Relaxed structures: Hf2ZrS2Se4

Sheets with different numbers of layers were taken from layered Hf2ZrS2Se4, stacked as in the bulk. Each sheet stands free in vacuum, and its atoms and in-plane lattice relaxed.

Hf2ZrS2Se4 (Cm), relaxed in PBE+D3(BJ) (VASP):
{"group": "Cm", "cell": {"a": 13.555, "b": 3.688, "c": 8.731, "beta": 105.0}, "sites": [["Hf", "2a", 0.1683, 0.5, 0.3289], ["Hf", "2a", 0.3357, 0, 0.6675], ["S", "2a", 0.0252, 0.5, 0.8039], ["S", "2a", 0.1936, 0, 0.1427], ["Se", "2a", 0.1352, 0, 0.5319], ["Se", "2a", 0.3007, 0.5, 0.8663], ["Se", "2a", 0.3679, 0.5, 0.4655], ["Se", "2a", 0.4682, 0, 0.1982], ["Zr", "2a", 0.005, 0, 0.9952]]}

A sheet of Hf2ZrS2Se4 (Cm), 1 layer, relaxed in PBE+D3(BJ) (VASP):
9
Lattice="3.7023 0 0 -1.8512 9.6015 0 0 0 16.1973" pbc="T T F"
Se 1.851 1.077 6.496
Se 0 4.273 6.53
Se 1.851 7.448 6.514
Zr 0 0.003 8.144
Hf 1.851 3.184 8.133
Hf 0 6.417 8.13
S 0 2.146 9.531
S 0 8.528 9.536
Se 1.851 5.331 9.724

A sheet of Hf2ZrS2Se4 (Cm), 2 layers, relaxed in PBE+D3(BJ) (VASP):
18
Lattice="3.6953 0 0 -1.8476 9.5842 0 0 0 22.1716" pbc="T T F"
Se 1.848 1.068 6.495
Se 0 4.259 6.507
Se 1.848 7.453 6.491
Hf 1.848 3.178 8.116
Hf 0 6.41 8.096
Zr 0 0.006 8.154
S 0 2.151 9.529
S 0 8.502 9.536
Se 1.848 5.329 9.685
Se 1.848 1.059 12.495
Se 0 4.272 12.496
Se 1.848 7.469 12.515
Hf 0 0.026 14.109
Zr 1.848 3.205 14.139
Hf 0 6.383 14.121
S 0 2.125 15.532
S 1.848 5.349 15.522
Se 0 8.527 15.709
